Relaxed structures: Pd3ZnIn2

In Pd3ZnIn2, one Pd atom in 12 (next to 4 In, 6 Pd and 4 Zn) was replaced by Ni, Cu or Pt. All runs used one cell of 24 atoms, in which the atoms and the lattice relaxed.

Pd3ZnIn2 (P4/mmm), relaxed in r2SCAN:
{"group": "P4/mmm", "cell": {"a": 3.165, "c": 9.752}, "sites": [["In", "2h", 0.5, 0.5, 0.1767], ["Pd", "1a", 0, 0, 0], ["Pd", "2g", 0, 0, 0.3508], ["Zn", "1d", 0.5, 0.5, 0.5]]}

Pd3ZnIn2 (P4/mmm), relaxed in PBEsol:
{"group": "P4/mmm", "cell": {"a": 3.144, "c": 9.705}, "sites": [["In", "2h", 0.5, 0.5, 0.1768], ["Pd", "1a", 0, 0, 0], ["Pd", "2g", 0, 0, 0.351], ["Zn", "1d", 0.5, 0.5, 0.5]]}

Ni substituting for Pd (next to 4 In, 6 Pd and 4 Zn) in Pd3ZnIn2 (P4/mmm), 1 in 12, relaxed in r2SCAN:
{"group": "I4mm", "cell": {"a": 6.312, "c": 19.4}, "sites": [["In", "8c", 0.2444, 0.2444, 0.0901], ["In", "8c", 0.2477, 0.2477, 0.4116], ["Ni", "2a", 0, 0, 0.1762], ["Pd", "2a", 0, 0, 0.3223], ["Pd", "2a", 0, 0, 0.5063], ["Pd", "2a", 0, 0, 0.6752], ["Pd", "2a", 0, 0, 0.8232], ["Pd", "2a", 0, 0, 0.9961], ["Pd", "4b", 0, 0.5, 0.0006], ["Pd", "4b", 0, 0.5, 0.1754], ["Pd", "4b", 0, 0.5, 0.3245], ["Zn", "8c", 0.2449, 0.2449, 0.2482]]}

Ni substituting for Pd (next to 4 In, 6 Pd and 4 Zn) in Pd3ZnIn2 (P4/mmm), 1 in 12, relaxed in PBEsol:
{"group": "I4mm", "cell": {"a": 6.271, "c": 19.315}, "sites": [["In", "8c", 0.2443, 0.2443, 0.0901], ["In", "8c", 0.2475, 0.2475, 0.4116], ["Ni", "2a", 0, 0, 0.1766], ["Pd", "2a", 0, 0, 0.3221], ["Pd", "2a", 0, 0, 0.5063], ["Pd", "2a", 0, 0, 0.6751], ["Pd", "2a", 0, 0, 0.8234], ["Pd", "2a", 0, 0, 0.9959], ["Pd", "4b", 0, 0.5, 0.0006], ["Pd", "4b", 0, 0.5, 0.1755], ["Pd", "4b", 0, 0.5, 0.3243], ["Zn", "8c", 0.2457, 0.2457, 0.2483]]}

Cu substituting for Pd (next to 4 In, 6 Pd and 4 Zn) in Pd3ZnIn2 (P4/mmm), 1 in 12, relaxed in r2SCAN:
{"group": "I4mm", "cell": {"a": 6.325, "c": 19.439}, "sites": [["Cu", "2a", 0, 0, 0.1809], ["In", "8c", 0.2466, 0.2466, 0.089], ["In", "8c", 0.2469, 0.2469, 0.4113], ["Pd", "2a", 0, 0, 0.3204], ["Pd", "2a", 0, 0, 0.503], ["Pd", "2a", 0, 0, 0.675], ["Pd", "2a", 0, 0, 0.8262], ["Pd", "2a", 0, 0, 0.9959], ["Pd", "4b", 0, 0.5, 0.1753], ["Pd", "4b", 0, 0.5, 0.3248], ["Pd", "4b", 0, 0.5, 0.4997], ["Zn", "8c", 0.2486, 0.2486, 0.7495]]}

Cu substituting for Pd (next to 4 In, 6 Pd and 4 Zn) in Pd3ZnIn2 (P4/mmm), 1 in 12, relaxed in PBEsol:
{"group": "I4mm", "cell": {"a": 6.287, "c": 19.328}, "sites": [["Cu", "2a", 0, 0, 0.1809], ["In", "8c", 0.2463, 0.2463, 0.089], ["In", "8c", 0.2466, 0.2466, 0.4113], ["Pd", "2a", 0, 0, 0.3205], ["Pd", "2a", 0, 0, 0.5034], ["Pd", "2a", 0, 0, 0.6749], ["Pd", "2a", 0, 0, 0.8263], ["Pd", "2a", 0, 0, 0.9955], ["Pd", "4b", 0, 0.5, 0.1753], ["Pd", "4b", 0, 0.5, 0.3246], ["Pd", "4b", 0, 0.5, 0.4998], ["Zn", "8c", 0.2486, 0.2486, 0.7495]]}

Pt substituting for Pd (next to 4 In, 6 Pd and 4 Zn) in Pd3ZnIn2 (P4/mmm), 1 in 12, relaxed in r2SCAN:
{"group": "I4mm", "cell": {"a": 6.326, "c": 19.55}, "sites": [["In", "8c", 0.2494, 0.2494, 0.0882], ["In", "8c", 0.2499, 0.2499, 0.4116], ["Pd", "2a", 0, 0, 0.3256], ["Pd", "2a", 0, 0, 0.5004], ["Pd", "2a", 0, 0, 0.6752], ["Pd", "2a", 0, 0, 0.8236], ["Pd", "2a", 0, 0, 0.9976], ["Pd", "4b", 0, 0.5, 0.0008], ["Pd", "4b", 0, 0.5, 0.1752], ["Pd", "4b", 0, 0.5, 0.3248], ["Pt", "2a", 0, 0, 0.1767], ["Zn", "8c", 0.2498, 0.2498, 0.25]]}

Pt substituting for Pd (next to 4 In, 6 Pd and 4 Zn) in Pd3ZnIn2 (P4/mmm), 1 in 12, relaxed in PBEsol:
{"group": "I4mm", "cell": {"a": 6.284, "c": 19.459}, "sites": [["In", "8c", 0.2496, 0.2496, 0.0882], ["In", "8c", 0.2499, 0.2499, 0.4116], ["Pd", "2a", 0, 0, 0.3252], ["Pd", "2a", 0, 0, 0.5002], ["Pd", "2a", 0, 0, 0.6753], ["Pd", "2a", 0, 0, 0.8238], ["Pd", "2a", 0, 0, 0.9981], ["Pd", "4b", 0, 0.5, 0.0006], ["Pd", "4b", 0, 0.5, 0.1754], ["Pd", "4b", 0, 0.5, 0.3247], ["Pt", "2a", 0, 0, 0.1767], ["Zn", "8c", 0.2498, 0.2498, 0.7501]]}
